Computed properties of Sc3VP4 (P3m1)

This crystal was derived from Hf3TiP4 (P3m1) by replacing Ti by V, then replacing Hf by Sc.

Method
Our DFT code relaxed the cell in PBEsol, with our DFT code's soft PAW datasets, plane waves to 420 eV, Gaussian smearing of 0.1 eV. A copy was also relaxed with the hybrid HSE06 (our DFT code) and the machine-learned potential PET-OMat-S.

Computing times, on virtual CPUs of a shared AMD EPYC server
Method | k-points | One run
PBEsol (our DFT code) | 12×12×3 | 31 s on 1 CPU
r2SCAN (our DFT code) | 12×12×3 | 33 s on 1 CPU
HSE06 (our DFT code) | 10×10×3 | 68 s on 4 CPUs
HISS (our DFT code) | 10×10×3 | 69 s on 4 CPUs
RPA@r2SCAN (VASP) | n/a | not given
PET-OMat-S | n/a | under 1 s on 1 CPU
PBEsol+DMFT (w2dynamics) | 12×12×4 | not given
One run is the wall time to compute the 8-atom cell from scratch, at fixed geometry with those k-points, plus any analysis of its bands, orbitals and charges, which differs between methods. The RPA's time for a cell covers about twenty starts of its program, on the primitive cell and several k-meshes, which count as one run. DMFT's k-points and times are for primitive cells, which can have fewer atoms, and one run covers its bands and all the iterations of its loop.

The formation energy's elemental references include orthorhombic P. HSE06 tends to make a metal's bands too wide and its moments too large, so a GGA is often nearer to measurement. The density of states is a broadened average over interpolated bands, and can be 20% or more from the value at the Fermi level itself.

Structure
data_Sc3VP4
_symmetry_space_group_name_H-M 'P3m1'
_symmetry_Int_Tables_number 156
_cell_length_a 3.588
_cell_length_b 3.588
_cell_length_c 12.144
_cell_angle_alpha 90
_cell_angle_beta 90
_cell_angle_gamma 120
loop_
_atom_site_label
_atom_site_fract_x
_atom_site_fract_y
_atom_site_fract_z
P1 0 0 0.6594
P2 0.3333 0.6667 0.1333
P3 0.6667 0.3333 0.3959
P4 0.6667 0.3333 0.8727
V1 0.3333 0.6667 0.7703
Sc1 0 0 0.9989
Sc2 0 0 0.2674
Sc3 0.3333 0.6667 0.5209

Properties
Property | Method and value
Formation energy (eV/atom) | PBEsol gives −1.269, HSE06 gives −1.362, PET-OMat-S gives −1.210
Volume per atom (Å³) | PBEsol gives 16.92, HSE06 gives 17.35, PET-OMat-S gives 17.55
Bulk modulus (GPa) | PBEsol gives 118, HSE06 gives 116, PET-OMat-S gives 102
Density of states at E_F (states/eV per atom) | PBEsol gives 0.36, HSE06 gives 0.07

It has no band gap in PBEsol, and the states at the Fermi level are mainly V d and Sc d. It has none in HSE06 or HISS either. r2SCAN-L in the program VASP has no result, as it failed a test of convergence. Dynamical mean-field theory (PBEsol+DMFT in w2dynamics; U = 4.9 eV and J = 0.64 eV on V d; a static U of 2 eV on P p) describes the paramagnet at 600 K. Such results depend on U and J, and some true Mott insulators stay metals. The paramagnet is a Fermi liquid. It has a mass enhancement of 1.5 and unscreened d moments of up to 0.7 μB.

Stability
At 0 K, PBEsol finds no imaginary vibration at the zone centre, though PET-OMat-S finds it unstable, with imaginary vibration in a supercell of 32 atoms (down to 92i cm⁻¹). The RPA's numerical error is about 5 meV per atom in a crystal with a clear gap and 15 in one without, or at times three times that, so it doesn't resolve smaller differences. In RPA@r2SCAN (VASP), at the PBEsol geometry and so with some strain energy, this crystal's formation energy from the elements is −1.300 eV/atom.